Relaxed structures: Ca2CuO2Cl2

Biaxial strain was applied to Ca2CuO2Cl2 in the (001) plane. Positive strain is tensile. The atoms and the rest of the lattice relaxed, so that the only stress is the imposed one.

Ca2CuO2Cl2 (I4/mmm), relaxed in PBEsol (VASP):
{"group": "I4/mmm", "cell": {"a": 3.83, "c": 14.912}, "sites": [["Ca", "4e", 0, 0, 0.3954], ["Cl", "4e", 0, 0, 0.1832], ["Cu", "2a", 0, 0, 0], ["O", "4c", 0, 0.5, 0]]}

Ca2CuO2Cl2 (I4/mmm), -2.4% biaxial strain in the (001) plane, relaxed in PBEsol (VASP):
{"group": "I4/mmm", "cell": {"a": 3.738, "c": 15.528}, "sites": [["Ca", "4e", 0, 0, 0.3984], ["Cl", "4e", 0, 0, 0.18], ["Cu", "2a", 0, 0, 0], ["O", "4c", 0, 0.5, 0]]}

Ca2CuO2Cl2 (I4/mmm), -1.2% biaxial strain in the (001) plane, relaxed in PBEsol (VASP):
{"group": "I4/mmm", "cell": {"a": 3.784, "c": 15.18}, "sites": [["Ca", "4e", 0, 0, 0.3967], ["Cl", "4e", 0, 0, 0.1819], ["Cu", "2a", 0, 0, 0], ["O", "4c", 0, 0.5, 0]]}

Ca2CuO2Cl2 (I4/mmm), +1.2% biaxial strain in the (001) plane, relaxed in PBEsol (VASP):
{"group": "I4/mmm", "cell": {"a": 3.875, "c": 14.698}, "sites": [["Ca", "4e", 0, 0, 0.3945], ["Cl", "4e", 0, 0, 0.1842], ["Cu", "2a", 0, 0, 0], ["O", "4c", 0, 0.5, 0]]}

Ca2CuO2Cl2 (I4/mmm), +2.4% biaxial strain in the (001) plane, relaxed in PBEsol (VASP):
{"group": "I4/mmm", "cell": {"a": 3.921, "c": 14.52}, "sites": [["Ca", "4e", 0, 0, 0.3938], ["Cl", "4e", 0, 0, 0.1848], ["Cu", "2a", 0, 0, 0], ["O", "4c", 0, 0.5, 0]]}

Ca2CuO2Cl2 (I4/mmm), +2.4% biaxial strain in the (001) plane, relaxed in r2SCAN (VASP):
{"group": "I4/mmm", "cell": {"a": 3.942, "c": 14.729}, "sites": [["Ca", "4e", 0, 0, 0.3944], ["Cl", "4e", 0, 0, 0.1839], ["Cu", "2a", 0, 0, 0], ["O", "4c", 0, 0.5, 0]]}

Ca2CuO2Cl2 (I4/mmm), +2.4% biaxial strain in the (001) plane, other dimensions held, relaxed in PBEsol (VASP):
{"group": "I4/mmm", "cell": {"a": 3.921, "c": 14.912}, "sites": [["Ca", "4e", 0, 0, 0.3959], ["Cl", "4e", 0, 0, 0.1823], ["Cu", "2a", 0, 0, 0], ["O", "4c", 0, 0.5, 0]]}
